Relaxed structures: Y2GaTe

Films of Y2GaTe were cut with (10-10) or (11-20) faces. Each has the bulk's composition, and bare surfaces. Indices refer to the conventional cell of the ordered crystal (R-3m). The in-plane lattice was held at the bulk's, and all atoms relaxed.

Y2GaTe (R-3m), relaxed in PBEsol:
{"group": "R-3m", "cell": {"a": 4.038, "c": 22.437}, "sites": [["Ga", "3a", 0, 0, 0], ["Te", "3b", 0, 0, 0.5], ["Y", "6c", 0, 0, 0.2546]]}

The (10-10) surface of Y2GaTe (R-3m), 9.3 Å film, relaxed in PBEsol:
32
Lattice="22.4374 0 0 0 4.0381 0 0 0 21.1601" pbc="T T F"
Y 0.953 2.019 6.505
Te 3.161 0 6.647
Y 14.16 2.019 7.2
Te 17.46 2.019 7.189
Ga 8.29 2.019 7.351
Y 10.319 0 7.552
Y 5.268 2.019 7.71
Y 19.716 0 8.133
Ga 15.646 0 8.519
Ga 7.368 0 8.593
Ga 21.731 2.019 8.712
Te 11.915 2.019 9.164
Y 1.332 0 9.533
Te 3.495 2.019 10.143
Y 16.888 2.019 10.256
Y 8.698 2.019 10.454
Y 13.739 0 10.706
Y 5.549 0 10.904
Te 18.943 0 11.017
Y 21.105 2.019 11.627
Te 10.522 0 11.996
Ga 0.706 0 12.448
Ga 6.791 2.019 12.642
Ga 15.069 2.019 12.567
Y 2.721 2.019 13.027
Y 17.169 0 13.45
Y 12.118 2.019 13.608
Ga 14.148 0 13.809
Te 4.978 0 13.971
Y 8.277 0 13.96
Te 19.276 2.019 14.513
Y 21.484 0 14.655

The (10-10) surface of Y2GaTe (R-3m), 9.3 Å film, relaxed in r2SCAN:
32
Lattice="22.6069 0 0 0 4.1155 0 0 0 21.1601" pbc="T T F"
Y 0.906 2.058 6.407
Te 3.144 0 6.599
Y 14.401 2.058 7.087
Te 17.735 2.058 7.109
Ga 8.237 2.058 7.392
Y 10.242 0 7.531
Y 5.258 2.058 7.714
Y 20.02 0 8.017
Ga 15.735 0 8.463
Ga 7.369 0 8.658
Ga 21.976 2.058 8.687
Te 12.038 2.058 9.005
Y 1.343 0 9.55
Y 17.02 2.058 10.147
Te 3.517 2.058 10.229
Y 8.752 2.058 10.494
Y 13.855 0 10.666
Te 19.09 0 10.931
Y 5.587 0 11.014
Y 21.264 2.058 11.61
Te 10.569 0 12.155
Ga 0.631 0 12.473
Ga 15.238 2.058 12.502
Ga 6.872 2.058 12.697
Y 2.586 2.058 13.143
Y 17.348 0 13.447
Y 12.365 2.058 13.629
Ga 14.37 0 13.768
Te 4.872 0 14.051
Y 8.206 0 14.073
Te 19.463 2.058 14.561
Y 21.701 0 14.754

The (11-20) surface of Y2GaTe (R-3m), 10.1 Å film, relaxed in PBEsol:
20
Lattice="7.8341 0 0 -2.0815 6.6773 0 0 0 21.0764" pbc="T T F"
Te 3.917 0 6.24
Ga -1.041 3.339 6.586
Y 1.341 1.554 6.694
Y 4.411 5.123 6.694
Ga 0 0 8.542
Y 5.407 1.641 8.463
Te 2.876 3.339 8.51
Y 0.346 5.036 8.463
Te 3.917 0 10.538
Y 1.335 1.621 10.538
Ga -1.041 3.339 10.538
Y 4.418 5.056 10.538
Ga 0 0 12.534
Y 5.407 1.641 12.614
Te 2.876 3.339 12.567
Y 0.346 5.036 12.614
Y 1.341 1.554 14.383
Y 4.411 5.123 14.383
Ga -1.041 3.339 14.491
Te 3.917 0 14.837

The (11-20) surface of Y2GaTe (R-3m), 10.1 Å film, relaxed in r2SCAN:
20
Lattice="7.9013 -0.0258 0 -2.1213 6.8052 0 0 0 21.0764" pbc="T T F"
Te 3.951 -0.013 6.202
Ga -1.061 3.403 6.502
Y 1.338 1.602 6.633
Y 4.442 5.178 6.633
Y 5.478 1.672 8.427
Y 0.302 5.107 8.427
Ga 0 0 8.456
Te 2.89 3.39 8.495
Te 3.951 -0.013 10.538
Y 1.283 1.618 10.538
Ga -1.061 3.403 10.538
Y 4.497 5.162 10.538
Ga 0 0 12.621
Y 5.478 1.672 12.649
Te 2.89 3.39 12.581
Y 0.302 5.107 12.649
Y 1.338 1.602 14.444
Y 4.442 5.178 14.444
Ga -1.061 3.403 14.574
Te 3.951 -0.013 14.875
